Computed properties of Co7Ga (I4/mmm)

This crystal was derived from Fe7Ga (I4/mmm) by replacing Fe by Co.

Method
The geometry is from PBEsol (our DFT code, 420 eV cutoff) under symmetry constraints. Values from the hybrid HSE06 (our DFT code) and the machine-learned potential MACE-MPA-0 follow a separate relaxation.

Computing times, on virtual CPUs of a shared AMD EPYC server
Method | k-points | One run
PBEsol (our DFT code) | 10×10×10 | 98 s on 1 CPU
rMS-RPBEl (VASP) | 10×10×10 | not given
r2SCAN (our DFT code) | 10×10×10 | 1.7 min on 1 CPU
HSE06 (our DFT code) | 8×8×8 | 72 s on 16 CPUs
HSEsol (our DFT code) | 8×8×8 | 57 s on 16 CPUs
MACE-MPA-0 | n/a | under 1 s on 1 CPU
PBEsol+DMFT (w2dynamics) | 12×12×12 | not given
One run is the wall time to compute the 8-atom cell from scratch, at fixed geometry with those k-points, plus any analysis of its bands, orbitals and charges, which differs between methods. DMFT's k-points and times are for primitive cells, which can have fewer atoms, and one run covers its bands and all the iterations of its loop.

The cell's proportions changed by 42% as it relaxed. HSE06 tends to make a metal's bands too wide and its moments too large, so a GGA is often nearer to measurement. The density of states is a broadened average over interpolated bands, and can be 20% or more from the value at the Fermi level itself. Bulk Co7Ga was computed with parallel spins. At its relaxed geometry under PBEsol, the lower of two antiparallel starts ends within 15 meV per magnetic atom, so the true order is left open.

Structure
The crystal is tetragonal (I4/mmm). Its primitive cell in extended XYZ format, in Å:
8
Lattice="0 -3.4879 0 -3.4879 0 0 1.7439 -1.7439 -7.02" pbc="T T T"
Co 0 0 0
Co -1.744 -1.744 -3.481
Co 0 -3.488 -3.539
Co -1.744 -3.488 -5.206
Co 0 -1.744 -1.814
Co 0 -1.744 -5.206
Co -1.744 -3.488 -1.814
Ga -1.744 -1.744 0

Properties
Property | Method and value
Formation energy (eV/atom) | PBEsol gives −0.036, MACE-MPA-0 gives −0.036
Spin moment per atom (μB) | PBEsol gives 1.22, HSE06 gives 1.56
Volume per atom (Å³) | PBEsol gives 10.68, MACE-MPA-0 gives 11.26
Bulk modulus (GPa) | PBEsol gives 231, MACE-MPA-0 gives 182
Density of states at E_F (states/eV per atom) | PBEsol gives 1.29, HSE06 gives 0.38
Shear modulus (GPa) | PBEsol gives 91, MACE-MPA-0 gives 82

It has no band gap in PBEsol, and the states at the Fermi level are mainly Co d. It has none in HSE06 or HSEsol either. Dynamical mean-field theory (PBEsol+DMFT in w2dynamics; U = 7.3 eV and J = 0.88 eV on Co d) describes the paramagnet at 600 K. Such results depend on U and J. The paramagnet is a Fermi liquid. It has a mass enhancement of 2.1 and no large unscreened d moment.

Stability
At 0 K, PBEsol finds no imaginary vibration at the zone centre.